Trigonal GaBi3Al4O12 from first principles

This crystal was modelled from GaAlO3 (R3c; itself made from Al2O3 by substitution) by replacing 75% of the Ga by In in an ordered pattern, then replacing In by Bi.

Structure relaxed by PBEsol in the program VASP. Also run on that structure: the hybrid HSE06@PBE (GPAW). Relaxed separately: the machine-learned potential SevenNet-l3i5.

Computing times, on virtual CPUs of a shared server
Method | k-points | One run
PBEsol (VASP) | 4×4×4 | not given
r2SCAN (VASP) | 4×4×4 | not given
HSE06@PBE (GPAW) | 2×2×2 | 3.8 min on 4 CPUs
SevenNet-l3i5 | n/a | 1.9 s on 1 CPU
One run is the wall time to compute the 20-atom cell from scratch, at fixed geometry with those k-points, plus any analysis of its bands, orbitals and charges, which differs between methods.

Spin-orbit coupling is left out of the properties listed below, though the crystal holds Bi. In PBEsol, the valence edge lies off the points of symmetry and was only roughly located, which at times puts the hole mass 10% or more off.

Trigonal, R3 (No. 146, hexagonal axes), with a = 5.255 Å, c = 26.541 Å
O 9b (0.0150, 0.4473, 0.2952), 9b (0.1026, 0.3202, 0.1277), 9b (0.3411, 0.2180, 0.2130), 9b (0.0079, 0.6328, 0.0462)
Al 3a (0, 0, 0.1756), 3a (0, 0, 0.6765), 3a (0, 0, 0.4241), 3a (0, 0, 0.9262)
Ga 3a (0, 0, 0.0722)
Bi 3a (0, 0, 0.5606), 3a (0, 0, 0.3087), 3a (0, 0, 0.8100)

Al has 6 O at 1.86 to 2.01 Å; Ga has 6 O at 2.07 to 2.09 Å; Bi has 6 O at 2.34 to 2.49 Å.

Property | Method and value
Band gap (eV) | PBEsol gives 2.49, HSE06@PBE gives 3.82
Formation energy (eV/atom) | PBEsol gives −2.228, SevenNet-l3i5 gives −2.105
Volume per atom (Å³) | PBEsol gives 10.58, SevenNet-l3i5 gives 10.91
Bulk modulus (GPa) | SevenNet-l3i5 gives 145
Harmonic-mean electron mass (m_e) | PBEsol gives 0.614
Harmonic-mean hole mass (m_e) | PBEsol gives 2.51

In PBEsol the gap is indirect; the valence edge is mainly O p.

At 0 K, SevenNet-l3i5 finds no imaginary vibration at the zone centre.